Crystal record: KYAlTaO6 (P4mm)

KYAlTaO6 was modelled from KLaAlTaO6 (P4mm) by replacing La by Y.

The geometry is from PBE (VASP, 520 eV cutoff) under symmetry constraints. Values from the machine-learned potential MACE-MPA-0 follow a separate relaxation.

Computing times, on virtual CPUs of a shared server
Method | k-points | One run
PBE (VASP) | 7×7×4 | 93 s on 1 CPU
MACE-MPA-0 | n/a | under 1 s on 1 CPU
One run is the wall time to compute the 10-atom cell from scratch, at fixed geometry with those k-points, plus any analysis of its bands, orbitals and charges, which differs between methods.

A machine-learned potential finds that this structure, once disturbed, distorts and gains at least 31 meV per atom.

The crystal is tetragonal (P4mm). Its primitive cell in JSON:
{"lattice_angstrom": [[0.0, -2.779, 2.779], [0.0, 2.779, 2.779], [-7.7811, 0.0, 0.0]], "species": ["O", "O", "O", "O", "O", "O", "Al", "K", "Y", "Ta"], "fractional": [[0.0, 0.5, 0.9853], [0.0, 0.0, 0.256], [0.5, 0.0, 0.9853], [0.0, 0.5, 0.5293], [0.5, 0.0, 0.5293], [0.0, 0.0, 0.7481], [0.0, 0.0, 0.5007], [0.5, 0.5, 0.2628], [0.5, 0.5, 0.6976], [0.0, 0.0, 0.0056]]}

Band gap (eV): PBE gives 1.83
Formation energy (eV/atom): PBE gives −2.899, MACE-MPA-0 gives −3.033
Volume per atom (Å³): PBE gives 12.02, MACE-MPA-0 gives 12.05

In PBE the gap is indirect; the valence edge is mainly O p; the conduction edge is mainly Ta d.

At 0 K, MACE-MPA-0 finds it unstable, with imaginary vibration at the zone centre (down to 50i cm⁻¹).